PdNi3Ge2Si2 (Pm)

PdNi3Ge2Si2 was derived from RuNi3Ge2Si2 (Pm; itself made from NiGe by substitution) by replacing Ru by Pd.

Method
Structure relaxed by PBE in the program VASP. Relaxed separately: the machine-learned potential PET-OMat-S.

Computing times, on virtual CPUs of a shared server
Method | k-points | One run
PBE (VASP) | 7×13×7 | 2.2 min on 6 CPUs
TPSS (VASP) | 7×13×7 | 6.3 min on 8 CPUs
PET-OMat-S | n/a | under 1 s on 1 CPU
One run is the wall time to compute the 8-atom cell from scratch, at fixed geometry with those k-points, plus any analysis of its bands, orbitals and charges, which differs between methods.

The density of states is a broadened average over interpolated bands, and can be 20% or more from the value at the Fermi level itself. The properties listed below are for a state with no moment on Ni.

Properties
Method | Formation energy (eV/atom) | Volume per atom (Å³) | Bulk modulus (GPa) | Density of states at E_F (states/eV per atom)
PBE | −0.390 | 13.73 | n/a | 0.31
PET-OMat-S | −0.369 | 13.67 | 142 | n/a

It has no band gap in PBE.

Stability
At 0 K, PET-OMat-S finds no imaginary vibration in a supercell of 32 atoms.

Structure
{"space_group": "Pm (No. 6)", "abc_angstrom": [5.392, 3.451, 5.905], "angles": [90, 90.53, 90], "sites": [["Si", "1b", 0.315, 0.5, 0.1024], ["Si", "1b", 0.8075, 0.5, 0.4056], ["Ni", "1a", 0.5128, 0, 0.3059], ["Ni", "1b", 0.5014, 0.5, 0.6779], ["Ni", "1a", 0.0032, 0, 0.1982], ["Ge", "1a", 0.6649, 0, 0.9232], ["Ge", "1a", 0.1954, 0, 0.5695], ["Pd", "1b", 0.9998, 0.5, 0.8174]]}